Relaxed structures: SrAu2Zn2

In SrAu2Zn2, a fraction x of the Au atoms was replaced by Ni. Every composition used one cell of 10 atoms with 4 of these sites, and the atoms and the lattice relaxed.

SrAu2Zn2 (Fmmm), relaxed in r2SCAN (our DFT code):
{"group": "Fmmm", "cell": {"a": 6.014, "b": 6.044, "c": 11.734}, "sites": [["Au", "8i", 0, 0, 0.38], ["Sr", "4a", 0, 0, 0], ["Zn", "8f", 0.25, 0.25, 0.25]]}

SrAu2Zn2 (Fmmm), relaxed in PBEsol (our DFT code):
{"group": "Fmmm", "cell": {"a": 5.954, "b": 5.969, "c": 11.7}, "sites": [["Au", "8i", 0, 0, 0.3814], ["Sr", "4a", 0, 0, 0], ["Zn", "8f", 0.25, 0.25, 0.25]]}

SrAu2Zn2 (Fmmm), relaxed in AM05 (VASP):
{"group": "Fmmm", "cell": {"a": 5.968, "b": 5.985, "c": 11.702}, "sites": [["Au", "8i", 0, 0, 0.3815], ["Sr", "4a", 0, 0, 0], ["Zn", "8f", 0.25, 0.25, 0.25]]}

SrAu2Zn2 (Fmmm), relaxed in BEEF-vdW (VASP):
{"group": "Fmmm", "cell": {"a": 6.085, "b": 6.126, "c": 12.275}, "sites": [["Au", "8i", 0, 0, 0.3828], ["Sr", "4a", 0, 0, 0], ["Zn", "8f", 0.25, 0.25, 0.25]]}

SrAu2Zn2 (Fmmm), relaxed in r2SCAN+rVV10 (our DFT code):
{"group": "Fmmm", "cell": {"a": 5.975, "b": 5.988, "c": 11.706}, "sites": [["Au", "8i", 0, 0, 0.3805], ["Sr", "4a", 0, 0, 0], ["Zn", "8f", 0.25, 0.25, 0.25]]}

SrAu2Zn2 (Fmmm), relaxed in HSE06 (our DFT code):
{"group": "Fmmm", "cell": {"a": 6.043, "b": 6.08, "c": 11.913}, "sites": [["Au", "8i", 0, 0, 0.3816], ["Sr", "4a", 0, 0, 0], ["Zn", "8f", 0.25, 0.25, 0.25]]}

SrAu2Zn2 (Fmmm), relaxed in HSEsol (our DFT code):
{"group": "Fmmm", "cell": {"a": 5.965, "b": 5.992, "c": 11.765}, "sites": [["Au", "8i", 0, 0, 0.3816], ["Sr", "4a", 0, 0, 0], ["Zn", "8f", 0.25, 0.25, 0.25]]}

SrAu2Zn2 (Fmmm), relaxed in BLYP (SIESTA):
{"group": "Fmmm", "cell": {"a": 6.076, "b": 6.08, "c": 12.545}, "sites": [["Au", "8i", 0, 0, 0.3828], ["Sr", "4a", 0, 0, 0], ["Zn", "8f", 0.25, 0.25, 0.25]]}

Sr2NiAu3Zn4 (Amm2), relaxed in PBEsol (our DFT code):
{"group": "Amm2", "cell": {"a": 6.048, "b": 5.987, "c": 10.967}, "sites": [["Au", "2a", 0, 0, 0.3818], ["Au", "2a", 0, 0, 0.6358], ["Au", "2b", 0.5, 0, 0.8868], ["Ni", "2b", 0.5, 0, 0.1143], ["Sr", "2a", 0, 0, 0.9968], ["Sr", "2b", 0.5, 0, 0.5073], ["Zn", "8f", 0.2725, 0.229, 0.2443]]}

Sr2NiAu3Zn4 (Amm2), relaxed in AM05 (VASP):
{"group": "Amm2", "cell": {"a": 6.075, "b": 6.023, "c": 10.917}, "sites": [["Au", "2a", 0, 0, 0.3824], ["Au", "2a", 0, 0, 0.6375], ["Au", "2b", 0.5, 0, 0.8856], ["Ni", "2b", 0.5, 0, 0.1135], ["Sr", "2a", 0, 0, 0.9962], ["Sr", "2b", 0.5, 0, 0.5078], ["Zn", "8f", 0.2726, 0.2278, 0.2443]]}

Sr2NiAu3Zn4 (Amm2), relaxed in r2SCAN+rVV10 (our DFT code):
{"group": "Amm2", "cell": {"a": 6.082, "b": 6.016, "c": 10.937}, "sites": [["Au", "2a", 0, 0, 0.3808], ["Au", "2a", 0, 0, 0.6383], ["Au", "2b", 0.5, 0, 0.8867], ["Ni", "2b", 0.5, 0, 0.1151], ["Sr", "2a", 0, 0, 0.996], ["Sr", "2b", 0.5, 0, 0.5072], ["Zn", "8f", 0.2735, 0.2283, 0.244]]}

Sr2NiAu3Zn4 (Amm2), relaxed in HSE06 (our DFT code):
{"group": "Amm2", "cell": {"a": 6.151, "b": 6.028, "c": 11.282}, "sites": [["Au", "2a", 0, 0, 0.3801], ["Au", "2a", 0, 0, 0.6314], ["Au", "2b", 0.5, 0, 0.8904], ["Ni", "2b", 0.5, 0, 0.1175], ["Sr", "2a", 0, 0, 0.998], ["Sr", "2b", 0.5, 0, 0.506], ["Zn", "8f", 0.2716, 0.233, 0.2442]]}

SrNiAuZn2 (Cmcm), relaxed in PBEsol (our DFT code):
{"group": "Cmcm", "cell": {"a": 6.078, "b": 10.499, "c": 5.92}, "sites": [["Au", "4c", 0, 0.1268, 0.25], ["Ni", "4c", 0, 0.3673, 0.25], ["Sr", "4c", 0, 0.2413, 0.75], ["Zn", "8e", 0.217, 0.5, 0]]}

SrNiAuZn2 (Cmcm), relaxed in AM05 (VASP):
{"group": "Cmcm", "cell": {"a": 6.104, "b": 10.501, "c": 5.929}, "sites": [["Au", "4c", 0, 0.1259, 0.25], ["Ni", "4c", 0, 0.3666, 0.25], ["Sr", "4c", 0, 0.2411, 0.75], ["Zn", "8e", 0.2164, 0.5, 0]]}

SrNiAuZn2 (Cmcm), relaxed in BEEF-vdW (VASP):
{"group": "Cmcm", "cell": {"a": 6.21, "b": 10.923, "c": 6.105}, "sites": [["Au", "4c", 0, 0.3665, 0.25], ["Ni", "4c", 0, 0.1286, 0.25], ["Sr", "4c", 0, 0.2577, 0.75], ["Zn", "8e", 0.2202, 0, 0]]}

SrNiAuZn2 (Cmcm), relaxed in r2SCAN+rVV10 (our DFT code):
{"group": "Cmcm", "cell": {"a": 6.096, "b": 10.482, "c": 5.958}, "sites": [["Au", "4c", 0, 0.373, 0.25], ["Ni", "4c", 0, 0.1309, 0.25], ["Sr", "4c", 0, 0.2589, 0.75], ["Zn", "8e", 0.217, 0, 0]]}

SrNiAuZn2 (Cmcm), relaxed in HSE06 (our DFT code):
{"group": "Cmcm", "cell": {"a": 6.159, "b": 10.702, "c": 6.033}, "sites": [["Au", "4c", 0, 0.3705, 0.25], ["Ni", "4c", 0, 0.129, 0.25], ["Sr", "4c", 0, 0.2576, 0.75], ["Zn", "8e", 0.2199, 0, 0]]}

SrNiAuZn2 (Cmcm), relaxed in HSEsol (our DFT code):
{"group": "Cmcm", "cell": {"a": 6.097, "b": 10.542, "c": 5.934}, "sites": [["Au", "4c", 0, 0.1273, 0.25], ["Ni", "4c", 0, 0.3693, 0.25], ["Sr", "4c", 0, 0.2418, 0.75], ["Zn", "8e", 0.2181, 0.5, 0]]}

SrNiAuZn2 (Cmcm), relaxed in BLYP (SIESTA):
{"group": "Cmcm", "cell": {"a": 6.322, "b": 10.769, "c": 6.122}, "sites": [["Au", "4c", 0, 0.1313, 0.25], ["Ni", "4c", 0, 0.3736, 0.25], ["Sr", "4c", 0, 0.241, 0.75], ["Zn", "8e", 0.216, 0.5, 0]]}

Sr2Ni3AuZn4 (Amm2), relaxed in PBEsol (our DFT code):
{"group": "Amm2", "cell": {"a": 5.915, "b": 5.894, "c": 10.287}, "sites": [["Au", "2b", 0.5, 0, 0.8796], ["Ni", "2a", 0, 0, 0.3934], ["Ni", "2a", 0, 0, 0.6203], ["Ni", "2b", 0.5, 0, 0.1271], ["Sr", "2a", 0, 0, 0.9938], ["Sr", "2b", 0.5, 0, 0.506], ["Zn", "8f", 0.2307, 0.2319, 0.2449]]}

Sr2Ni3AuZn4 (Amm2), relaxed in AM05 (VASP):
{"group": "Amm2", "cell": {"a": 5.929, "b": 5.908, "c": 10.307}, "sites": [["Au", "2b", 0.5, 0, 0.8797], ["Ni", "2a", 0, 0, 0.3932], ["Ni", "2a", 0, 0, 0.6204], ["Ni", "2b", 0.5, 0, 0.1267], ["Sr", "2a", 0, 0, 0.994], ["Sr", "2b", 0.5, 0, 0.506], ["Zn", "8f", 0.2312, 0.2321, 0.245]]}

Sr2Ni3AuZn4 (Amm2), relaxed in r2SCAN+rVV10 (our DFT code):
{"group": "Amm2", "cell": {"a": 5.954, "b": 5.939, "c": 10.228}, "sites": [["Au", "2b", 0.5, 0, 0.8784], ["Ni", "2a", 0, 0, 0.3936], ["Ni", "2a", 0, 0, 0.6221], ["Ni", "2b", 0.5, 0, 0.1292], ["Sr", "2a", 0, 0, 0.9926], ["Sr", "2b", 0.5, 0, 0.5057], ["Zn", "8f", 0.2297, 0.2306, 0.2446]]}

Sr2Ni3AuZn4 (Amm2), relaxed in HSE06 (our DFT code):
{"group": "Amm2", "cell": {"a": 6.013, "b": 5.98, "c": 10.493}, "sites": [["Au", "2b", 0.5, 0, 0.8825], ["Ni", "2a", 0, 0, 0.3884], ["Ni", "2a", 0, 0, 0.6197], ["Ni", "2b", 0.5, 0, 0.1306], ["Sr", "2a", 0, 0, 0.9955], ["Sr", "2b", 0.5, 0, 0.5045], ["Zn", "8f", 0.2319, 0.2359, 0.2447]]}

SrNi2Zn2 (Fmmm), relaxed in r2SCAN (our DFT code):
{"group": "Fmmm", "cell": {"a": 5.853, "b": 5.861, "c": 10.111}, "sites": [["Ni", "8i", 0, 0, 0.3831], ["Sr", "4a", 0, 0, 0], ["Zn", "8f", 0.25, 0.25, 0.25]]}

SrNi2Zn2 (Fmmm), relaxed in PBEsol (our DFT code):
{"group": "Fmmm", "cell": {"a": 5.787, "b": 5.794, "c": 10.105}, "sites": [["Ni", "8i", 0, 0, 0.3843], ["Sr", "4a", 0, 0, 0], ["Zn", "8f", 0.25, 0.25, 0.25]]}

SrNi2Zn2 (Fmmm), relaxed in r2SCAN+rVV10 (our DFT code):
{"group": "Fmmm", "cell": {"a": 5.817, "b": 5.827, "c": 10.083}, "sites": [["Ni", "8i", 0, 0, 0.3834], ["Sr", "4a", 0, 0, 0], ["Zn", "8f", 0.25, 0.25, 0.25]]}

SrNi2Zn2 (Fmmm), relaxed in HSE06 (our DFT code):
{"group": "Fmmm", "cell": {"a": 5.866, "b": 5.869, "c": 10.335}, "sites": [["Ni", "8i", 0, 0, 0.3826], ["Sr", "4a", 0, 0, 0], ["Zn", "8f", 0.25, 0.25, 0.25]]}

SrNi2Zn2 (Fmmm), relaxed in HSEsol (our DFT code):
{"group": "Fmmm", "cell": {"a": 5.777, "b": 5.782, "c": 10.205}, "sites": [["Ni", "8i", 0, 0, 0.3828], ["Sr", "4a", 0, 0, 0], ["Zn", "8f", 0.25, 0.25, 0.25]]}
